Tetragonal Ba2MgZnN from first principles

Ba2MgZnN was modelled from Ba2CoZnN (P4/mmm) by replacing Co by Mg.

Method
The geometry is from r2SCAN (our DFT code, 500 eV cutoff) under symmetry constraints. Values from the hybrid HSE06 (our DFT code), PBEsol (our DFT code) and the machine-learned potential SevenNet-l3i5 follow a separate relaxation.

Computing times, on virtual CPUs of a shared AMD EPYC server
Method | k-points | One run
r2SCAN (our DFT code) | 7×7×11 | 58 s on 1 CPU
r2SCAN (VASP) | 7×7×11 | not given
PBEsol (our DFT code) | 7×7×11 | 27 s on 1 CPU
SCAN+rVV10 (VASP) | 7×7×11 | not given
r2SCAN+rVV10 (our DFT code) | 7×7×11 | 30 s on 1 CPU
HSE06 (our DFT code) | 6×6×9 | 44 s on 4 CPUs
SevenNet-l3i5 | n/a | under 1 s on 1 CPU
One run is the wall time to compute the 5-atom cell from scratch, at fixed geometry with those k-points, plus any analysis of its bands, orbitals and charges, which differs between methods.

HSE06 tends to make a metal's bands too wide and its moments too large, so a GGA is often nearer to measurement. The density of states is a broadened average over interpolated bands, and can be 20% or more from the value at the Fermi level itself.

Structure
The crystal is tetragonal (P4/mmm). Its primitive cell in JSON:
{"lattice_angstrom": [[5.7856, 0.0, 0.0], [0.0, 5.7856, 0.0], [0.0, 0.0, 4.1205]], "species": ["N", "Mg", "Zn", "Ba", "Ba"], "fractional": [[0.0, 0.0, 0.5], [0.0, 0.0, 0.0], [0.5, 0.5, 0.0], [0.0, 0.5, 0.5], [0.5, 0.0, 0.5]]}

Properties
Property | r2SCAN | HSE06 | PBEsol | SevenNet-l3i5
Formation energy (eV/atom) | −0.312 | −0.213 | −0.288 | −0.306
Volume per atom (Å³) | 27.59 | 27.70 | 26.48 | 28.84
Bulk modulus (GPa) | 38 | 37 | 40 | 26
Density of states at E_F (states/eV per atom) | 0.65 | 0.57 | 0.64 | n/a
Shear modulus (GPa) | 23 | n/a | 24 | 16
Debye temperature from elasticity (K) | 244 | n/a | 248 | 206
Highest phonon at Γ (cm⁻¹) | n/a | 578 | 582 | 574

It has no band gap in r2SCAN. It has none in HSE06 either.

Stability
At 0 K, PBEsol finds no imaginary vibration at the zone centre.